Relaxed structures: YSc2InN4

One point defect at a time was put into YSc2InN4: N vacancy (next to 1 In, 3 Sc and 2 Y); In vacancy; Sc-on-In antisite. The perfect cell has 32 atoms. Its lattice was held, and the atoms relaxed.

A neutral In vacancy in YSc2InN4 (I-4m2), 32-atom cell, spin-polarized, relaxed in PBE (Quantum ESPRESSO):
{"group": "I-42m", "cell": {"a": 6.61, "c": 18.657}, "sites": [["In", "2b", 0, 0, 0.5], ["In", "4d", 0, 0.5, 0.25], ["N", "4e", 0, 0, 0.1366], ["N", "4e", 0, 0, 0.3669], ["N", "8h", 0, 0.5, 0.1186], ["N", "8i", 0.2379, 0.2379, 0.4944], ["N", "8i", 0.2497, 0.2497, 0.2536], ["Sc", "4c", 0, 0.5, 0], ["Sc", "4e", 0, 0, 0.2516], ["Sc", "8i", 0.2481, 0.2481, 0.8764], ["Y", "8i", 0.2452, 0.2452, 0.122]]}

A neutral Sc-on-In antisite in YSc2InN4 (I-4m2), 32-atom cell, relaxed in PBE (Quantum ESPRESSO):
{"group": "I-42m", "cell": {"a": 6.61, "c": 18.657}, "sites": [["In", "2b", 0, 0, 0.5], ["In", "4d", 0, 0.5, 0.25], ["N", "4e", 0, 0, 0.1271], ["N", "4e", 0, 0, 0.3693], ["N", "8h", 0, 0.5, 0.1189], ["N", "8i", 0.2427, 0.2427, 0.9959], ["N", "8i", 0.2493, 0.2493, 0.7545], ["Sc", "2a", 0, 0, 0], ["Sc", "4c", 0, 0.5, 0], ["Sc", "4e", 0, 0, 0.2501], ["Sc", "8i", 0.2481, 0.2481, 0.8759], ["Y", "8i", 0.2493, 0.2493, 0.6252]]}
